Crystal record: Mo8Al3B (P422)

Mo8Al3B was built from W2B (I4/mcm) by replacing 75% of the B by Al in an ordered pattern, then replacing W by Mo.

Structure relaxed by r2SCAN in our DFT code. Relaxed separately: the hybrid HSE06 (our DFT code), PBEsol (our DFT code) and the machine-learned potential MACE-MPA-0.

Computing times, on virtual CPUs of a shared AMD EPYC server
Method | k-points | One run
r2SCAN (our DFT code) | 6×5×5 | 69 s on 1 CPU
r2SCAN (VASP) | 6×5×5 | not given
PBEsol (our DFT code) | 6×5×5 | 26 s on 1 CPU
LAK (VASP) | 6×5×5 | not given
MS1 (VASP) | 6×5×5 | not given
HSE06 (our DFT code) | 6×5×5 | 1.8 min on 4 CPUs
MACE-MPA-0 | n/a | under 1 s on 1 CPU
PBEsol+DMFT (w2dynamics) | 8×6×6 | not given
One run is the wall time to compute the 12-atom cell from scratch, at fixed geometry with those k-points, plus any analysis of its bands, orbitals and charges, which differs between methods. DMFT's k-points and times are for primitive cells, which can have fewer atoms, and one run covers its bands and all the iterations of its loop.

HSE06 tends to make a metal's bands too wide and its moments too large, so a GGA is often nearer to measurement. The density of states is a broadened average over interpolated bands, and can be 20% or more from the value at the Fermi level itself.

Tetragonal, P422 (No. 89), with a = 5.941 Å, c = 4.933 Å
Al 1a (0, 0, 0), 1d (1/2, 1/2, 1/2), 1b (0, 0, 1/2)
B 1c (1/2, 1/2, 0)
Mo 8p (0.166, 0.356, 0.233)

At 0 K, r2SCAN finds no imaginary vibration at the zone centre.

Property | r2SCAN | HSE06 | PBEsol | MACE-MPA-0
Formation energy (eV/atom) | −0.025 | 0.008 | −0.008 | −0.064
Volume per atom (Å³) | 14.51 | 14.31 | 14.28 | 14.46
Bulk modulus (GPa) | n/a | 229 | 224 | 274
Density of states within 0.4 eV of E_F (states/eV per atom) | 0.65 | 0.49 | 0.70 | n/a
Shear modulus (GPa) | n/a | 115 | 111 | 88
Debye temperature from elasticity (K) | n/a | 509 | 499 | 451
Highest phonon at Γ (cm⁻¹) | 554 | 562 | 554 | 500

It has no band gap in r2SCAN, and the states at the Fermi level are mainly Mo d. It has none in HSE06 either. Dynamical mean-field theory (PBEsol+DMFT in w2dynamics; U = 3.2 eV and J = 0.53 eV on Mo d) describes the paramagnet at 600 K. Such results depend on U and J. The paramagnet is a Fermi liquid. It has a mass enhancement of 1.1 and no large unscreened d moment.